Relaxed structures: SnSiO4

Biaxial strain was applied to SnSiO4 in the (001) plane. Positive strain is tensile. The atoms and the rest of the lattice relaxed, so that the only stress is the imposed one.

SnSiO4 (I-4), relaxed in HSE06 (VASP):
{"group": "I-4", "cell": {"a": 5.315, "c": 7.833}, "sites": [["O", "8g", 0.1211, 0.2229, 0.115], ["Si", "2a", 0, 0, 0], ["Sn", "2c", 0, 0.5, 0.25]]}

SnSiO4 (I-4), relaxed in GAM (VASP):
{"group": "I-4", "cell": {"a": 5.311, "c": 7.827}, "sites": [["O", "8g", 0.129, 0.2201, 0.1145], ["Si", "2a", 0, 0, 0], ["Sn", "2c", 0, 0.5, 0.25]]}

SnSiO4 (I-4), +1.5% biaxial strain in the (001) plane, relaxed in HSE06 (VASP):
{"group": "I-4", "cell": {"a": 5.395, "c": 7.743}, "sites": [["O", "8g", 0.1146, 0.2227, 0.1158], ["Si", "2a", 0, 0, 0], ["Sn", "2c", 0, 0.5, 0.25]]}

SnSiO4 (I-4), +1.5% biaxial strain in the (001) plane, relaxed in PBEsol (VASP):
{"group": "I-4", "cell": {"a": 5.339, "c": 7.645}, "sites": [["O", "8g", 0.1322, 0.2206, 0.1161], ["Si", "2a", 0, 0, 0], ["Sn", "2c", 0, 0.5, 0.25]]}

SnSiO4 (I-4), +1.5% biaxial strain in the (001) plane, relaxed in r2SCAN (VASP):
{"group": "I-4", "cell": {"a": 5.33, "c": 7.68}, "sites": [["O", "8g", 0.1285, 0.2204, 0.116], ["Si", "2a", 0, 0, 0], ["Sn", "2c", 0, 0.5, 0.25]]}

SnSiO4 (I-4), +1.5% biaxial strain in the (001) plane, relaxed in GAM (VASP):
{"group": "I-4", "cell": {"a": 5.391, "c": 7.718}, "sites": [["O", "8g", 0.1236, 0.2197, 0.1155], ["Si", "2a", 0, 0, 0], ["Sn", "2c", 0, 0.5, 0.25]]}

SnSiO4 (I-4), +3% biaxial strain in the (001) plane, relaxed in HSE06 (VASP):
{"group": "I-4", "cell": {"a": 5.475, "c": 7.655}, "sites": [["O", "8g", 0.1081, 0.2224, 0.1166], ["Si", "2a", 0, 0, 0], ["Sn", "2c", 0, 0.5, 0.25]]}

SnSiO4 (I-4), +3% biaxial strain in the (001) plane, relaxed in PBEsol (VASP):
{"group": "I-4", "cell": {"a": 5.418, "c": 7.543}, "sites": [["O", "8g", 0.1266, 0.2203, 0.1171], ["Si", "2a", 0, 0, 0], ["Sn", "2c", 0, 0.5, 0.25]]}

SnSiO4 (I-4), +3% biaxial strain in the (001) plane, relaxed in r2SCAN (VASP):
{"group": "I-4", "cell": {"a": 5.408, "c": 7.581}, "sites": [["O", "8g", 0.1227, 0.2201, 0.117], ["Si", "2a", 0, 0, 0], ["Sn", "2c", 0, 0.5, 0.25]]}

SnSiO4 (I-4), +3% biaxial strain in the (001) plane, relaxed in GAM (VASP):
{"group": "I-4", "cell": {"a": 5.471, "c": 7.605}, "sites": [["O", "8g", 0.1183, 0.2192, 0.1166], ["Si", "2a", 0, 0, 0], ["Sn", "2c", 0, 0.5, 0.25]]}

SnSiO4 (I-4), +4.5% biaxial strain in the (001) plane, relaxed in HSE06 (VASP):
{"group": "I-4", "cell": {"a": 5.555, "c": 7.56}, "sites": [["O", "8g", 0.1016, 0.2221, 0.1176], ["Si", "2a", 0, 0, 0], ["Sn", "2c", 0, 0.5, 0.25]]}

SnSiO4 (I-4), +4.5% biaxial strain in the (001) plane, relaxed in PBEsol (VASP):
{"group": "I-4", "cell": {"a": 5.497, "c": 7.436}, "sites": [["O", "8g", 0.1211, 0.2199, 0.1182], ["Si", "2a", 0, 0, 0], ["Sn", "2c", 0, 0.5, 0.25]]}

SnSiO4 (I-4), +4.5% biaxial strain in the (001) plane, relaxed in r2SCAN (VASP):
{"group": "I-4", "cell": {"a": 5.487, "c": 7.481}, "sites": [["O", "8g", 0.1169, 0.2197, 0.118], ["Si", "2a", 0, 0, 0], ["Sn", "2c", 0, 0.5, 0.25]]}

SnSiO4 (I-4), +4.5% biaxial strain in the (001) plane, relaxed in GAM (VASP):
{"group": "I-4", "cell": {"a": 5.55, "c": 7.497}, "sites": [["O", "8g", 0.1127, 0.2188, 0.1177], ["Si", "2a", 0, 0, 0], ["Sn", "2c", 0, 0.5, 0.25]]}

SnSiO4 (I-4), +4.5% biaxial strain in the (001) plane, other dimensions held, relaxed in HSE06 (VASP):
{"group": "I-4", "cell": {"a": 5.555, "c": 7.833}, "sites": [["O", "8g", 0.0909, 0.2246, 0.1157], ["Si", "2a", 0, 0, 0], ["Sn", "2c", 0, 0.5, 0.25]]}

SnSiO4 (I-4), +4.5% biaxial strain in the (001) plane, other dimensions held, relaxed in PBEsol (VASP):
{"group": "I-4", "cell": {"a": 5.497, "c": 7.75}, "sites": [["O", "8g", 0.1106, 0.2229, 0.1159], ["Si", "2a", 0, 0, 0], ["Sn", "2c", 0, 0.5, 0.25]]}

SnSiO4 (I-4), +4.5% biaxial strain in the (001) plane, other dimensions held, relaxed in r2SCAN (VASP):
{"group": "I-4", "cell": {"a": 5.487, "c": 7.779}, "sites": [["O", "8g", 0.1065, 0.2227, 0.1158], ["Si", "2a", 0, 0, 0], ["Sn", "2c", 0, 0.5, 0.25]]}

SnSiO4 (I-4), +4.5% biaxial strain in the (001) plane, other dimensions held, relaxed in GAM (VASP):
{"group": "I-4", "cell": {"a": 5.55, "c": 7.828}, "sites": [["O", "8g", 0.1015, 0.222, 0.1153], ["Si", "2a", 0, 0, 0], ["Sn", "2c", 0, 0.5, 0.25]]}
